Crystal record: TaMo5N6 (P3m1)

TaMo5N6 was modelled from TaNb5N6 (P3m1; itself made from NbN by substitution) by replacing Nb by Mo.

Method
Structure relaxed by r2SCAN in the program VASP. Relaxed separately: PBE (Quantum ESPRESSO) and the machine-learned potential MACE-MPA-0.

Computing times, on virtual CPUs of a shared server
Method | k-points | One run
r2SCAN (VASP) | 12×12×2 | not given
PBE (Quantum ESPRESSO) | 12×12×2 | 4.9 min on 8 CPUs
SCAN (VASP) | 12×12×2 | not given
MACE-MPA-0 | n/a | under 1 s on 1 CPU
One run is the wall time to compute the 12-atom cell from scratch, at fixed geometry with those k-points, plus any analysis of its bands, orbitals and charges, which differs between methods.

The density of states is a broadened average over interpolated bands, and can be 20% or more from the value at the Fermi level itself.

Structure
Trigonal, P3m1 (No. 156), with a = 3.015 Å, c = 18.392 Å
N 1b (1/3, 2/3, 0.1182), 1c (2/3, 1/3, 0.2866), 1b (1/3, 2/3, 0.4508), 1c (2/3, 1/3, 0.6179), 1b (1/3, 2/3, 0.7833), 1c (2/3, 1/3, 0.9492)
Mo 1c (2/3, 1/3, 0.1797), 1b (1/3, 2/3, 0.3438), 1c (2/3, 1/3, 0.5110), 1b (1/3, 2/3, 0.6762), 1c (2/3, 1/3, 0.8425)
Ta 1b (1/3, 2/3, 0.0109)

Properties
Property | Method and value
Formation energy (eV/atom) | r2SCAN gives −0.352, PBE gives −0.261, MACE-MPA-0 gives −0.315
Volume per atom (Å³) | r2SCAN gives 12.07, PBE gives 12.16, MACE-MPA-0 gives 12.13
Bulk modulus (GPa) | MACE-MPA-0 gives 216
Density of states within 0.4 eV of E_F (states/eV per atom) | r2SCAN gives 0.68, PBE gives 0.73

It has no band gap in r2SCAN, and the states at the Fermi level are mainly Mo d.

Stability
At 0 K, MACE-MPA-0 finds no imaginary vibration in a supercell of 48 atoms.